Computed properties of TaNb5BiP5 (Cm)

TaNb5BiP5 was derived from TaNb5AsP5 (Cm; itself made from NbP by substitution) by replacing As by Bi.

Method
The geometry is from PBEsol (GPAW, 550 eV cutoff) under symmetry constraints. Values from the machine-learned potential PET-OMat-S and SCAN (VASP) follow a separate relaxation.

Computing times, on virtual CPUs of a shared server
Method | k-points | One run
PBEsol (GPAW) | 10×10×3 | 6.7 min on 8 CPUs
SCAN (VASP) | 10×10×3 | not given
PET-OMat-S | n/a | under 1 s on 1 CPU
One run is the wall time to compute the 12-atom cell from scratch, at fixed geometry with those k-points, plus any analysis of its bands, orbitals and charges, which differs between methods.

The density of states is a broadened average over interpolated bands, and can be 20% or more from the value at the Fermi level itself. The formation energy's elemental references include orthorhombic P.

Structure
The crystal is monoclinic (Cm). Its primitive cell in extended XYZ format, in Å:
12
Lattice="0 -3.3555 0 -1.7246 1.6777 -5.7002 10.3841 0 -0.0116" pbc="T T T"
P 0.073 0 -0.964
P 0.041 -1.678 -3.832
P 3.385 0 -1.019
P 3.374 -1.678 -3.794
P 6.982 -1.678 -3.73
Bi 6.935 0 -0.851
Nb 1.744 -1.678 -0.037
Nb 8.796 0 -2.912
Nb 1.697 0 -2.876
Nb 7.207 0 -5.599
Nb 5.086 0 -2.951
Ta 3.178 0 -5.654

Properties
Method | Formation energy (eV/atom) | Volume per atom (Å³) | Bulk modulus (GPa) | Density of states within 0.4 eV of E_F (states/eV per atom)
PBEsol | −0.822 | 16.56 | n/a | 0.34
PET-OMat-S | −0.703 | 17.22 | 166 | n/a
SCAN | n/a | 16.97 | n/a | 0.31

It has no band gap in PBEsol, and the states at the Fermi level are mainly Nb d.

Stability
At 0 K, PET-OMat-S finds no imaginary vibration in a supercell of 24 atoms.